Relaxed structures: TiZrS4

A uniaxial stress strained TiZrS4 along [11-20]. Positive strain is tensile. The atoms and the rest of the lattice relaxed, so that the only stress is the imposed one.

TiZrS4 (P3m1), -1.5% uniaxial strain along [11-20], relaxed in PBE+D3(BJ) (VASP):
{"group": "Cm", "cell": {"a": 6.105, "b": 3.462, "c": 11.46, "beta": 90.01}, "sites": [["S", "2a", 0.0021, 0, 0.005], ["S", "2a", 0.1671, 0.5, 0.2445], ["S", "2a", 0.3343, 0, 0.7581], ["S", "2a", 0.4975, 0.5, 0.492], ["Ti", "2a", 0.3331, 0, 0.1251], ["Zr", "2a", 0.166, 0.5, 0.6253]]}

TiZrS4 (P3m1), -0.75% uniaxial strain along [11-20], relaxed in PBE+D3(BJ) (VASP):
{"group": "Cm", "cell": {"a": 6.096, "b": 3.488, "c": 11.445, "beta": 90.01}, "sites": [["S", "2a", 0.0011, 0, 0.0052], ["S", "2a", 0.167, 0.5, 0.2443], ["S", "2a", 0.3338, 0, 0.7579], ["S", "2a", 0.4987, 0.5, 0.4922], ["Ti", "2a", 0.333, 0, 0.1252], ["Zr", "2a", 0.1663, 0.5, 0.6253]]}

TiZrS4 (P3m1), +0.75% uniaxial strain along [11-20], relaxed in PBE+D3(BJ) (VASP):
{"group": "Cm", "cell": {"a": 6.079, "b": 3.541, "c": 11.412, "beta": 90.0}, "sites": [["S", "2a", 0.0012, 0, 0.0057], ["S", "2a", 0.1671, 0.5, 0.7574], ["S", "2a", 0.3337, 0, 0.2438], ["S", "2a", 0.4987, 0.5, 0.4926], ["Ti", "2a", 0.1663, 0.5, 0.1252], ["Zr", "2a", 0.333, 0, 0.6252]]}

TiZrS4 (P3m1), +1.5% uniaxial strain along [11-20], relaxed in PBE+D3(BJ) (VASP):
{"group": "Cm", "cell": {"a": 6.07, "b": 3.567, "c": 11.395, "beta": 90.01}, "sites": [["S", "2a", 0.0025, 0, 0.006], ["S", "2a", 0.1675, 0.5, 0.7571], ["S", "2a", 0.3341, 0, 0.2437], ["S", "2a", 0.4975, 0.5, 0.4928], ["Ti", "2a", 0.1659, 0.5, 0.1252], ["Zr", "2a", 0.3325, 0, 0.6252]]}

TiZrS4 (P3m1), +1.5% uniaxial strain along [11-20], other dimensions held, relaxed in PBE+D3(BJ) (VASP):
{"group": "Cm", "cell": {"a": 6.088, "b": 3.567, "c": 11.429, "beta": 90.0}, "sites": [["S", "2a", 0.0019, 0, 0.9935], ["S", "2a", 0.1674, 0.5, 0.2434], ["S", "2a", 0.3339, 0, 0.7568], ["S", "2a", 0.498, 0.5, 0.5066], ["Ti", "2a", 0.1659, 0.5, 0.8748], ["Zr", "2a", 0.3328, 0, 0.3748]]}
